Relaxed structures: CaSb2

In CaSb2, every Sb atom was replaced by P, Sn or Bi. Each began in the structure of CaSb2, and the atoms and the lattice relaxed within its symmetry.

CaSb2 (P21/m), relaxed in MS0 (VASP):
{"group": "P2_1/m", "cell": {"a": 4.67, "b": 4.231, "c": 8.883, "beta": 105.17}, "sites": [["Ca", "2e", 0.1038, 0.75, 0.2086], ["Sb", "2e", 0.2598, 0.25, 0.5147], ["Sb", "2e", 0.4402, 0.75, 0.8783]]}

CaSb2 (P21/m), relaxed in LDA (CP2K):
{"group": "P2_1/m", "cell": {"a": 4.553, "b": 4.21, "c": 8.643, "beta": 105.22}, "sites": [["Ca", "2e", 0.1027, 0.75, 0.2076], ["Sb", "2e", 0.2573, 0.25, 0.5124], ["Sb", "2e", 0.4392, 0.75, 0.8762]]}

CaP2 (P21/m), relaxed in PBEsol (our DFT code):
{"group": "P2_1/m", "cell": {"a": 4.062, "b": 3.597, "c": 8.099, "beta": 100.64}, "sites": [["Ca", "2e", 0.0804, 0.75, 0.2211], ["P", "2e", 0.3332, 0.25, 0.5162], ["P", "2e", 0.471, 0.75, 0.9155]]}

CaP2 (P21/m), relaxed in r2SCAN (our DFT code):
{"group": "P2_1/m", "cell": {"a": 4.133, "b": 3.613, "c": 8.289, "beta": 100.53}, "sites": [["Ca", "2e", 0.0783, 0.75, 0.2248], ["P", "2e", 0.3384, 0.25, 0.5164], ["P", "2e", 0.4745, 0.75, 0.9184]]}

CaP2 (P21/m), relaxed in HSE06 (our DFT code) (doubtful: it relaxed to a cell whose proportions differ from the given one's by over 8%):
{"group": "P2_1/m", "cell": {"a": 4.313, "b": 3.456, "c": 8.416, "beta": 103.72}, "sites": [["Ca", "2e", 0.0475, 0.75, 0.2315], ["P", "2e", 0.3439, 0.25, 0.5184], ["P", "2e", 0.4983, 0.25, 0.0875]]}

CaP2 (P21/m), relaxed in LDA (CP2K):
{"group": "P2_1/m", "cell": {"a": 4.04, "b": 3.576, "c": 8.065, "beta": 100.59}, "sites": [["Ca", "2e", 0.0797, 0.75, 0.2222], ["P", "2e", 0.3334, 0.25, 0.5169], ["P", "2e", 0.4711, 0.75, 0.9154]]}

CaSn2 (Cmcm), relaxed in MS0 (VASP):
{"group": "Cmcm", "cell": {"a": 4.73, "b": 15.919, "c": 4.366}, "sites": [["Ca", "4c", 0, 0.0938, 0.75], ["Sn", "4c", 0, 0.2596, 0.25], ["Sn", "4c", 0, 0.433, 0.75]]}

CaSn2 (Cmcm), relaxed in HISS (our DFT code):
{"group": "Cmcm", "cell": {"a": 4.739, "b": 16.083, "c": 4.337}, "sites": [["Ca", "4c", 0, 0.0927, 0.75], ["Sn", "4c", 0, 0.2617, 0.25], ["Sn", "4c", 0, 0.435, 0.75]]}

CaBi2 (started in Cmcm), relaxed in LDA (CP2K):
{"group": "P2_1/m", "cell": {"a": 4.67, "b": 4.451, "c": 8.735, "beta": 105.43}, "sites": [["Bi", "2e", 0.2568, 0.25, 0.5147], ["Bi", "2e", 0.4348, 0.75, 0.8686], ["Ca", "2e", 0.0991, 0.75, 0.1984]]}

CaBi2 (P21/m), held on the lattice of CaSb2, relaxed in PBEsol (our DFT code):
{"group": "P2_1/m", "cell": {"a": 4.594, "b": 4.237, "c": 8.665, "beta": 105.32}, "sites": [["Bi", "2e", 0.2571, 0.25, 0.5131], ["Bi", "2e", 0.4321, 0.75, 0.8645], ["Ca", "2e", 0.0985, 0.75, 0.1969]]}

CaBi2 (P21/m), held on the lattice of CaSb2, relaxed in LDA (CP2K):
{"group": "P2_1/m", "cell": {"a": 4.554, "b": 4.21, "c": 8.645, "beta": 105.25}, "sites": [["Bi", "2e", 0.257, 0.25, 0.5134], ["Bi", "2e", 0.4333, 0.75, 0.8662], ["Ca", "2e", 0.0991, 0.75, 0.1987]]}
